Computed properties of TiMo2V (F-43m)

TiMo2V was derived from TiNb2V (F-43m) by replacing Nb by Mo.

How was it computed?
We optimised the atoms and lattice with plane-wave r2SCAN in our DFT code, keeping the symmetry. For comparison we relaxed it with the hybrid HSE06 (our DFT code).

Computing times, on virtual CPUs of a shared AMD EPYC server
Method | k-points | One run
r2SCAN (our DFT code) | 11×11×11 | 28 s on 1 CPU
r2SCAN (our DFT code, second run) | 11×11×11 | 14 s on 1 CPU
OFR2 (VASP) | 11×11×11 | not given
HSE12s (our DFT code) | 9×9×9 | 34 s on 4 CPUs
HSE06 (our DFT code) | 9×9×9 | 29 s on 4 CPUs
One run is the wall time to compute the 4-atom cell from scratch, at fixed geometry with those k-points, plus any analysis of its bands, orbitals and charges, which differs between methods.

The plasma energy is the unscreened one, from the bands' slopes on the Fermi surface, which was sampled on a fine grid of its own, and not on the k-mesh. It is not the plasmon's energy, which is shifted by transitions between bands. Among metals that have been measured, Drude fits to optical data mostly come within 10% of such values for simple and noble metals. They are up to about 40% lower for transition metals and their compounds, and lower still for strongly correlated ones. The product ρλ of resistivity and mean free path follows from the Fermi surface alone, which was sampled on a fine grid of its own, and not on the k-mesh. It assumes one mean free path λ for all electrons, and gives neither ρ nor λ by itself. The smaller it is, the less resistivity a thin film's or wire's surfaces add. As a guide to real films it is rough: among metals that have been measured, fits to resistivity against thickness match it for some, and are larger for most, at times tenfold. HSE06 tends to make a metal's bands too wide and its moments too large, so a GGA is often nearer to measurement.

Where are the atoms?
The crystal is cubic (F-43m). Its primitive cell in fractional coordinates:
a, b, c = 4.403, 4.403, 4.403 Å; α, β, γ = 60°, 60°, 60°
Ti 0 0 0
V 0.25 0.25 0.25
Mo 0.5 0.5 0.5
Mo 0.75 0.75 0.75

What does the calculation predict?
Method | Formation energy (eV/atom) | Volume per atom (Å³) | Drude plasma energy (mean over directions), in eV | Resistivity times mean free path, ρλ (mean over directions), in 10⁻¹⁶ Ω m²
r2SCAN | −0.064 | 15.09 | 7.23 | 4.89
HSE06 | −0.020 | 14.88 | n/a | n/a

It has no band gap in r2SCAN, and the states at the Fermi level are mainly V d, Ti d and Mo d. It has none in HSE12s or HSE06 either.

What is known of its stability?
At 0 K, PBEsol in our DFT code finds no imaginary vibration in a supercell of 256 atoms.